Relaxed structures: BaCo2N2

Films of BaCo2N2 with (101) faces were cut to different thicknesses. Each has the bulk's composition, and bare surfaces. Indices refer to the conventional cell of the ordered crystal (I4/mcm). The in-plane lattice was held at the bulk's, and all atoms relaxed.

The (101) surface of BaCo2N2 (I4/mcm), 5.0 Å film, relaxed in r2SCAN:
10
Lattice="6.2043 0.0224 0 -2.9431 5.2557 0 0 0 16.6582" pbc="T T F"
Co 4.803 1.872 6.839
N 3.85 3.243 6.831
Ba 1.847 0.773 6.931
Co 2.547 4.053 7.599
N 4.852 0.463 7.788
N 1.645 3.175 8.87
Co 1.008 4.841 9.059
Ba -1.554 2.843 9.727
N 2.648 0.395 9.827
Co 1.695 1.766 9.819

The (101) surface of BaCo2N2 (I4/mcm), 5.0 Å film, relaxed in PBEsol:
10
Lattice="6.1468 0.002 0 -2.9329 5.2376 0 0 0 16.6582" pbc="T T F"
N 3.8 3.211 6.822
Co 4.778 1.855 6.851
Ba 1.841 0.773 6.972
Co 2.508 4.019 7.595
N 4.836 0.454 7.811
N 1.589 3.144 8.848
Co 0.985 4.816 9.064
Ba -1.562 2.823 9.687
N 2.626 0.387 9.836
Co 1.647 1.743 9.807

The (101) surface of BaCo2N2 (I4/mcm), 7.5 Å film, relaxed in r2SCAN:
15
Lattice="6.2043 0.0224 0 -2.9431 5.2557 0 0 0 19.1458" pbc="T T F"
Co 4.679 1.808 6.678
N 3.742 3.183 6.744
Ba 1.738 0.832 6.971
Co 2.501 4.023 7.582
N 4.796 0.426 7.657
N 1.77 3.242 9.015
Co 1.055 4.909 9.072
Ba -1.375 2.785 9.573
N 2.796 0.365 10.131
Co 1.748 1.845 10.073
N 0.672 1.569 11.489
Co 1.748 0.149 11.564
Ba 1.924 4.388 12.175
N -1.127 3.909 12.402
Co -0.445 2.391 12.468

The (101) surface of BaCo2N2 (I4/mcm), 7.5 Å film, relaxed in PBEsol:
15
Lattice="6.1468 0.002 0 -2.9329 5.2376 0 0 0 19.1458" pbc="T T F"
Co 4.663 1.797 6.692
N 3.718 3.17 6.751
Ba 1.741 0.842 7.036
Co 2.485 4 7.591
N 4.776 0.418 7.673
N 1.74 3.219 9.014
Co 1.034 4.885 9.073
Ba -1.372 2.775 9.573
N 2.771 0.356 10.132
Co 1.719 1.828 10.073
N 0.639 1.542 11.473
Co 1.715 0.128 11.555
Ba 1.864 4.351 12.11
N -1.155 3.882 12.395
Co -0.478 2.358 12.454

The (101) surface of BaCo2N2 (I4/mcm), 10.0 Å film, relaxed in r2SCAN:
20
Lattice="6.2043 0.0224 0 -2.9431 5.2557 0 0 0 21.6333" pbc="T T F"
Co 4.696 1.802 6.682
N 3.79 3.194 6.78
Ba 1.724 0.791 6.954
N 4.778 0.39 7.623
Co 2.519 3.995 7.608
N 1.707 3.223 9.008
Co 0.975 4.87 8.995
Ba -1.379 2.719 9.582
N 2.689 0.329 10.008
Co 1.724 1.841 10.079
Co 1.806 0.135 11.554
N 0.841 1.647 11.626
Ba 1.965 4.513 12.051
Co -0.389 2.362 12.638
N -1.121 4.01 12.625
N 4.956 1.609 14.01
Co 4.272 3.259 14.026
Ba 1.805 1.186 14.68
N 3 4.061 14.854
Co 5.038 0.197 14.951

The (101) surface of BaCo2N2 (I4/mcm), 10.0 Å film, relaxed in PBEsol:
20
Lattice="6.1468 0.002 0 -2.9329 5.2376 0 0 0 21.6333" pbc="T T F"
Co 4.697 1.795 6.709
N 3.784 3.187 6.798
Ba 1.738 0.8 7.025
Co 2.515 3.975 7.622
N 4.774 0.387 7.653
N 1.687 3.199 9.009
Co 0.968 4.847 9.005
Ba -1.374 2.71 9.595
N 2.67 0.329 10.007
Co 1.7 1.832 10.085
Co 1.791 0.122 11.549
N 0.82 1.626 11.627
Ba 1.931 4.482 12.038
Co -0.411 2.345 12.628
N -1.13 3.993 12.625
N 4.863 1.57 13.98
Co 4.189 3.219 14.011
Ba 1.752 1.155 14.608
N 2.92 4.007 14.836
Co 4.94 0.161 14.924
